Crystal record: LiCd2GaO4 (I-42m)

This crystal was derived from LiZn2GaO4 (I-42m) by replacing Zn by Cd.

HSE06: hybrid DFT (our DFT code), gave the structure
r2SCAN: meta-GGA DFT (our DFT code), relaxed for itself
MACE-MPA-0: machine-learned potential, relaxed for itself
mBJ: DFT with a model potential (VASP), at the HSE06 geometry

Computing times, on virtual CPUs of a shared AMD EPYC server
Method | k-points | One run
HSE06 (our DFT code) | 7×7×7 | 77 s on 4 CPUs
r2SCAN (our DFT code) | 7×7×7 | 48 s on 1 CPU
mBJ (VASP) | 7×7×7 | not given
TASK (VASP) | 7×7×7 | not given
HISS (our DFT code) | 4×4×4 | 76 s on 1 CPU
MACE-MPA-0 | n/a | under 1 s on 1 CPU
One run is the wall time to compute the 8-atom cell from scratch, at fixed geometry with those k-points, plus any analysis of its bands, orbitals and charges, which differs between methods. Semilocal runs correct the energies, forces and stresses of HISS (our DFT code) for a coarse k-mesh, and a single run's time leaves them out.

Property | Method and value
Band gap (eV) | HSE06 gives 2.47, r2SCAN gives 1.43, mBJ gives 2.91
Formation energy (eV/atom) | HSE06 gives −1.523, r2SCAN gives −1.652
Volume per atom (Å³) | HSE06 gives 13.59, r2SCAN gives 13.50, MACE-MPA-0 gives 14.13
Bulk modulus (GPa) | MACE-MPA-0 gives 78
Harmonic-mean electron mass (m_e) | r2SCAN gives 0.254
Harmonic-mean hole mass (m_e) | r2SCAN gives 0.73
Shear modulus (GPa) | MACE-MPA-0 gives 29

In HSE06 the gap is direct. TASK in the program VASP disagrees on the harmonic-mean hole mass, giving 0.95 m_e. The hybrid HISS in our DFT code disagrees on the harmonic-mean hole mass, giving 0.93 m_e.

At 0 K, HSE06 finds no imaginary vibration at the zone centre.

data_LiCd2GaO4
_symmetry_space_group_name_H-M 'I-42m'
_symmetry_Int_Tables_number 121
_cell_length_a 4.793
_cell_length_b 4.793
_cell_length_c 9.468
_cell_angle_alpha 90
_cell_angle_beta 90
_cell_angle_gamma 90
loop_
_atom_site_label
_atom_site_fract_x
_atom_site_fract_y
_atom_site_fract_z
Li1 0 0 0
O1 0.2689 0.2689 0.1062
Cd1 0 0.5 0.25
Ga1 0 0 0.5

Li has 4 O at 2.08 Å; Cd has 4 O at 2.18 Å; Ga has 4 O at 1.86 Å.